Relaxed structures: Cu2ZnSnS4

In Cu2ZnSnS4, one Zn atom in 5 was replaced by Hf or Ta. All runs used one cell of 40 atoms, in which the atoms and the lattice relaxed.

Hf substituting for Zn in Cu2ZnSnS4 (I-4), 1 in 5, relaxed in r2SCAN:
{"group": "I-4", "cell": {"a": 12.151, "c": 10.996}, "sites": [["Cu", "2a", 0, 0, 0], ["Cu", "2c", 0, 0.5, 0.25], ["Cu", "8g", 0.0997, 0.2008, 0.7555], ["Cu", "8g", 0.1003, 0.7013, 0.5076], ["Hf", "2b", 0, 0, 0.5], ["S", "8g", 0.041, 0.8485, 0.8817], ["S", "8g", 0.0511, 0.3662, 0.114], ["S", "8g", 0.0512, 0.3414, 0.6247], ["S", "8g", 0.061, 0.8477, 0.3774], ["S", "8g", 0.2434, 0.2459, 0.8802], ["Sn", "2d", 0, 0.5, 0.75], ["Sn", "8g", 0.1024, 0.2059, 0.2411], ["Zn", "8g", 0.0979, 0.6977, 0.9987]]}

Hf substituting for Zn in Cu2ZnSnS4 (I-4), 1 in 5, relaxed in PBEsol:
{"group": "I-4", "cell": {"a": 12.059, "c": 10.913}, "sites": [["Cu", "2a", 0, 0, 0], ["Cu", "2c", 0, 0.5, 0.25], ["Cu", "8g", 0.0999, 0.7014, 0.5073], ["Cu", "8g", 0.1002, 0.2007, 0.7546], ["Hf", "2b", 0, 0, 0.5], ["S", "8g", 0.0382, 0.8487, 0.8826], ["S", "8g", 0.0512, 0.3681, 0.1135], ["S", "8g", 0.0513, 0.3394, 0.6237], ["S", "8g", 0.0625, 0.8468, 0.3776], ["S", "8g", 0.2412, 0.246, 0.8815], ["Sn", "2d", 0, 0.5, 0.75], ["Sn", "8g", 0.1032, 0.2054, 0.2409], ["Zn", "8g", 0.0976, 0.6978, 0.9986]]}

Hf substituting for Zn in Cu2ZnSnS4 (I-4), 1 in 5, relaxed in r2SCAN+SOC:
{"group": "I-4", "cell": {"a": 12.146, "c": 10.995}, "sites": [["Cu", "2a", 0, 0, 0], ["Cu", "2c", 0, 0.5, 0.25], ["Cu", "8g", 0.0997, 0.2008, 0.7556], ["Cu", "8g", 0.1003, 0.7014, 0.5076], ["Hf", "2b", 0, 0, 0.5], ["S", "8g", 0.041, 0.8485, 0.8817], ["S", "8g", 0.0511, 0.3416, 0.6248], ["S", "8g", 0.0512, 0.3662, 0.1139], ["S", "8g", 0.061, 0.8477, 0.3774], ["S", "8g", 0.2435, 0.2459, 0.8802], ["Sn", "2d", 0, 0.5, 0.75], ["Sn", "8g", 0.1023, 0.2059, 0.2411], ["Zn", "8g", 0.0978, 0.6976, 0.9987]]}

Ta substituting for Zn in Cu2ZnSnS4 (I-4), 1 in 5, relaxed in r2SCAN:
{"group": "I-4", "cell": {"a": 12.114, "c": 11.019}, "sites": [["Cu", "2a", 0, 0, 0], ["Cu", "2c", 0, 0.5, 0.25], ["Cu", "8g", 0.0989, 0.2002, 0.7554], ["Cu", "8g", 0.1029, 0.7036, 0.5094], ["S", "8g", 0.0416, 0.848, 0.8819], ["S", "8g", 0.0502, 0.3415, 0.6247], ["S", "8g", 0.0542, 0.3677, 0.1127], ["S", "8g", 0.0631, 0.8543, 0.383], ["S", "8g", 0.2436, 0.755, 0.1225], ["Sn", "2d", 0, 0.5, 0.75], ["Sn", "8g", 0.0988, 0.2058, 0.2414], ["Ta", "2b", 0, 0, 0.5], ["Zn", "8g", 0.0965, 0.6963, 0.9991]]}

Ta substituting for Zn in Cu2ZnSnS4 (I-4), 1 in 5, relaxed in PBEsol:
{"group": "I-4", "cell": {"a": 12.021, "c": 10.942}, "sites": [["Cu", "2a", 0, 0, 0], ["Cu", "2c", 0, 0.5, 0.25], ["Cu", "8g", 0.0993, 0.2004, 0.7552], ["Cu", "8g", 0.1022, 0.7044, 0.5091], ["S", "8g", 0.0392, 0.8482, 0.8827], ["S", "8g", 0.0502, 0.3393, 0.6239], ["S", "8g", 0.0545, 0.3699, 0.112], ["S", "8g", 0.0652, 0.8538, 0.3834], ["S", "8g", 0.2432, 0.2436, 0.8789], ["Sn", "2d", 0, 0.5, 0.75], ["Sn", "8g", 0.0991, 0.2057, 0.2413], ["Ta", "2b", 0, 0, 0.5], ["Zn", "8g", 0.0961, 0.6962, 0.9989]]}

Ta substituting for Zn in Cu2ZnSnS4 (I-4), 1 in 5, relaxed in r2SCAN+SOC:
{"group": "I-4", "cell": {"a": 12.113, "c": 11.015}, "sites": [["Cu", "2a", 0, 0, 0], ["Cu", "2c", 0, 0.5, 0.25], ["Cu", "8g", 0.0988, 0.2002, 0.7553], ["Cu", "8g", 0.1028, 0.7037, 0.5093], ["S", "8g", 0.0417, 0.848, 0.8819], ["S", "8g", 0.0502, 0.3416, 0.6247], ["S", "8g", 0.0542, 0.3675, 0.1128], ["S", "8g", 0.063, 0.8543, 0.3829], ["S", "8g", 0.2436, 0.7551, 0.1225], ["Sn", "2d", 0, 0.5, 0.75], ["Sn", "8g", 0.0989, 0.2058, 0.2415], ["Ta", "2b", 0, 0, 0.5], ["Zn", "8g", 0.0966, 0.6963, 0.9992]]}
